Relaxed structures: ScRhNiZn

In ScRhNiZn, every Zn atom was replaced by Cu, Ga or In. Each began in the structure of ScRhNiZn, and the atoms and the lattice relaxed within its symmetry.

ScRhNiZn (F-43m), relaxed in BLYP (Quantum ESPRESSO):
{"group": "F-43m", "cell": {"a": 6.242}, "sites": [["Ni", "4c", 0.25, 0.25, 0.25], ["Rh", "4d", 0.25, 0.25, 0.75], ["Sc", "4a", 0, 0, 0], ["Zn", "4b", 0, 0, 0.5]]}

ScRhNiZn (F-43m), relaxed in mBEEF (VASP):
{"group": "F-43m", "cell": {"a": 6.108}, "sites": [["Ni", "4c", 0.25, 0.25, 0.25], ["Rh", "4d", 0.25, 0.25, 0.75], ["Sc", "4a", 0, 0, 0], ["Zn", "4b", 0, 0, 0.5]]}

ScRhNiZn (F-43m), relaxed in LAK (VASP):
{"group": "F-43m", "cell": {"a": 6.197}, "sites": [["Ni", "4c", 0.25, 0.25, 0.25], ["Rh", "4d", 0.25, 0.25, 0.75], ["Sc", "4a", 0, 0, 0], ["Zn", "4b", 0, 0, 0.5]]}

ScRhNiZn (F-43m), relaxed in HISS (our DFT code):
{"group": "F-43m", "cell": {"a": 6.086}, "sites": [["Ni", "4c", 0.25, 0.25, 0.25], ["Rh", "4d", 0.25, 0.25, 0.75], ["Sc", "4a", 0, 0, 0], ["Zn", "4b", 0, 0, 0.5]]}

ScRhNiCu (F-43m), relaxed in PBEsol (our DFT code):
{"group": "F-43m", "cell": {"a": 6.004}, "sites": [["Cu", "4b", 0, 0, 0.5], ["Ni", "4c", 0.25, 0.25, 0.25], ["Rh", "4d", 0.25, 0.25, 0.75], ["Sc", "4a", 0, 0, 0]]}

ScRhNiCu (F-43m), relaxed in BLYP (Quantum ESPRESSO):
{"group": "F-43m", "cell": {"a": 6.19}, "sites": [["Cu", "4b", 0, 0, 0.5], ["Ni", "4c", 0.25, 0.25, 0.25], ["Rh", "4d", 0.25, 0.25, 0.75], ["Sc", "4a", 0, 0, 0]]}

ScRhNiCu (F-43m), relaxed in mBEEF (VASP):
{"group": "F-43m", "cell": {"a": 6.05}, "sites": [["Cu", "4b", 0, 0, 0.5], ["Ni", "4c", 0.25, 0.25, 0.25], ["Rh", "4d", 0.25, 0.25, 0.75], ["Sc", "4a", 0, 0, 0]]}

ScRhNiCu (F-43m), relaxed in LAK (VASP):
{"group": "F-43m", "cell": {"a": 6.157}, "sites": [["Cu", "4b", 0, 0, 0.5], ["Ni", "4c", 0.25, 0.25, 0.25], ["Rh", "4d", 0.25, 0.25, 0.75], ["Sc", "4a", 0, 0, 0]]}

ScRhNiCu (F-43m), relaxed in HSE06 (our DFT code):
{"group": "F-43m", "cell": {"a": 6.061}, "sites": [["Cu", "4b", 0, 0, 0.5], ["Ni", "4c", 0.25, 0.25, 0.25], ["Rh", "4d", 0.25, 0.25, 0.75], ["Sc", "4a", 0, 0, 0]]}

ScRhNiCu (F-43m), relaxed in HISS (our DFT code):
{"group": "F-43m", "cell": {"a": 6.048}, "sites": [["Cu", "4b", 0, 0, 0.5], ["Ni", "4c", 0.25, 0.25, 0.25], ["Rh", "4d", 0.25, 0.25, 0.75], ["Sc", "4a", 0, 0, 0]]}

ScRhNiGa (F-43m), relaxed in PBEsol (our DFT code):
{"group": "F-43m", "cell": {"a": 6.077}, "sites": [["Ga", "4b", 0, 0, 0.5], ["Ni", "4c", 0.25, 0.25, 0.25], ["Rh", "4d", 0.25, 0.25, 0.75], ["Sc", "4a", 0, 0, 0]]}

ScRhNiGa (F-43m), relaxed in BLYP (Quantum ESPRESSO):
{"group": "F-43m", "cell": {"a": 6.257}, "sites": [["Ga", "4b", 0, 0, 0.5], ["Ni", "4c", 0.25, 0.25, 0.25], ["Rh", "4d", 0.25, 0.25, 0.75], ["Sc", "4a", 0, 0, 0]]}

ScRhNiGa (F-43m), relaxed in mBEEF (VASP):
{"group": "F-43m", "cell": {"a": 6.115}, "sites": [["Ga", "4b", 0, 0, 0.5], ["Ni", "4c", 0.25, 0.25, 0.25], ["Rh", "4d", 0.25, 0.25, 0.75], ["Sc", "4a", 0, 0, 0]]}

ScRhNiGa (F-43m), relaxed in LAK (VASP):
{"group": "F-43m", "cell": {"a": 6.207}, "sites": [["Ga", "4b", 0, 0, 0.5], ["Ni", "4c", 0.25, 0.25, 0.25], ["Rh", "4d", 0.25, 0.25, 0.75], ["Sc", "4a", 0, 0, 0]]}

ScRhNiGa (F-43m), relaxed in HSE06 (our DFT code):
{"group": "F-43m", "cell": {"a": 6.114}, "sites": [["Ga", "4b", 0, 0, 0.5], ["Ni", "4c", 0.25, 0.25, 0.25], ["Rh", "4d", 0.25, 0.25, 0.75], ["Sc", "4a", 0, 0, 0]]}

ScRhNiGa (F-43m), relaxed in HISS (our DFT code):
{"group": "F-43m", "cell": {"a": 6.093}, "sites": [["Ga", "4b", 0, 0, 0.5], ["Ni", "4c", 0.25, 0.25, 0.25], ["Rh", "4d", 0.25, 0.25, 0.75], ["Sc", "4a", 0, 0, 0]]}

ScRhNiIn (F-43m), relaxed in PBEsol (our DFT code):
{"group": "F-43m", "cell": {"a": 6.291}, "sites": [["In", "4b", 0, 0, 0.5], ["Ni", "4c", 0.25, 0.25, 0.25], ["Rh", "4d", 0.25, 0.25, 0.75], ["Sc", "4a", 0, 0, 0]]}

ScRhNiIn (F-43m), relaxed in BLYP (Quantum ESPRESSO):
{"group": "F-43m", "cell": {"a": 6.479}, "sites": [["In", "4b", 0, 0, 0.5], ["Ni", "4c", 0.25, 0.25, 0.25], ["Rh", "4d", 0.25, 0.25, 0.75], ["Sc", "4a", 0, 0, 0]]}

ScRhNiIn (F-43m), relaxed in mBEEF (VASP):
{"group": "F-43m", "cell": {"a": 6.333}, "sites": [["In", "4b", 0, 0, 0.5], ["Ni", "4c", 0.25, 0.25, 0.25], ["Rh", "4d", 0.25, 0.25, 0.75], ["Sc", "4a", 0, 0, 0]]}

ScRhNiIn (F-43m), relaxed in LAK (VASP):
{"group": "F-43m", "cell": {"a": 6.444}, "sites": [["In", "4b", 0, 0, 0.5], ["Ni", "4c", 0.25, 0.25, 0.25], ["Rh", "4d", 0.25, 0.25, 0.75], ["Sc", "4a", 0, 0, 0]]}

ScRhNiIn (F-43m), relaxed in HSE06 (our DFT code):
{"group": "F-43m", "cell": {"a": 6.331}, "sites": [["In", "4b", 0, 0, 0.5], ["Ni", "4c", 0.25, 0.25, 0.25], ["Rh", "4d", 0.25, 0.25, 0.75], ["Sc", "4a", 0, 0, 0]]}

ScRhNiIn (F-43m), relaxed in HISS (our DFT code):
{"group": "F-43m", "cell": {"a": 6.312}, "sites": [["In", "4b", 0, 0, 0.5], ["Ni", "4c", 0.25, 0.25, 0.25], ["Rh", "4d", 0.25, 0.25, 0.75], ["Sc", "4a", 0, 0, 0]]}
